Relaxed structures: PdSeS

Films of PdSeS with (010) faces were cut to different thicknesses. Each has the bulk's composition, and bare surfaces. Indices refer to the conventional cell of the ordered crystal (Pca21). The in-plane lattice was held at the bulk's, and all atoms relaxed.

The (010) surface of PdSeS (Pca21), 5.7 Å film, relaxed in PBEsol:
12
Lattice="5.6201 0 0 0 7.4317 0 0 0 17.1696" pbc="T T F"
Se 4.904 4.657 6.338
Se 2.094 6.49 6.338
Pd 2.792 4.447 7.443
Pd 5.602 6.701 7.443
S 3.545 0.206 7.655
S 0.735 3.51 7.655
S 3.545 3.922 9.515
S 0.735 7.226 9.515
Pd 2.792 0.731 9.726
Pd 5.602 2.985 9.726
Se 4.904 0.941 10.832
Se 2.094 2.775 10.832

The (010) surface of PdSeS (Pca21), 11.4 Å film, relaxed in PBEsol:
24
Lattice="5.6201 0 0 0 7.4317 0 0 0 22.8729" pbc="T T F"
Se 4.887 4.617 6.281
Se 2.077 6.53 6.281
Pd 2.727 4.375 7.257
Pd 5.537 6.773 7.257
S 3.468 0.257 7.681
S 0.658 3.459 7.681
S 3.511 4.257 9.388
S 0.7 6.89 9.388
Pd 2.832 0.094 9.919
Pd 0.022 3.621 9.919
Se 5.056 0.742 10.704
Se 2.246 2.974 10.704
Se 5.056 4.458 12.169
Se 2.246 6.69 12.169
Pd 2.832 3.81 12.954
Pd 0.022 7.337 12.954
S 3.511 0.541 13.485
S 0.7 3.174 13.485
S 3.468 3.973 15.192
S 0.658 7.175 15.192
Pd 2.727 0.659 15.616
Pd 5.537 3.057 15.616
Se 4.887 0.902 16.592
Se 2.077 2.814 16.592

The (010) surface of PdSeS (Pca21), 17.1 Å film, relaxed in PBEsol:
36
Lattice="5.6201 0 0 0 7.4317 0 0 0 28.5761" pbc="T T F"
Se 4.863 4.618 6.293
Se 2.053 6.53 6.293
Pd 2.704 4.373 7.277
Pd 5.514 6.774 7.277
S 3.442 0.268 7.673
S 0.632 3.448 7.673
S 3.499 4.255 9.406
S 0.689 6.893 9.406
Pd 2.815 0.152 9.913
Pd 0.005 3.564 9.913
Se 5.045 0.816 10.655
Se 2.235 2.899 10.655
Se 5.052 4.319 12.176
Se 2.242 6.829 12.176
Pd 0.016 0.084 12.908
Pd 2.826 3.632 12.908
S 3.476 0.664 13.564
S 0.665 3.052 13.564
S 3.476 4.38 15.012
S 0.665 6.768 15.012
Pd 0.016 3.799 15.668
Pd 2.826 7.348 15.668
Se 5.052 0.603 16.4
Se 2.242 3.113 16.4
Se 5.045 4.532 17.921
Se 2.235 6.615 17.921
Pd 2.815 3.867 18.663
Pd 0.005 7.28 18.663
S 3.499 0.539 19.17
S 0.689 3.177 19.17
S 3.442 3.984 20.903
S 0.632 7.164 20.903
Pd 2.704 0.658 21.299
Pd 5.514 3.058 21.299
Se 4.863 0.902 22.283
Se 2.053 2.814 22.283
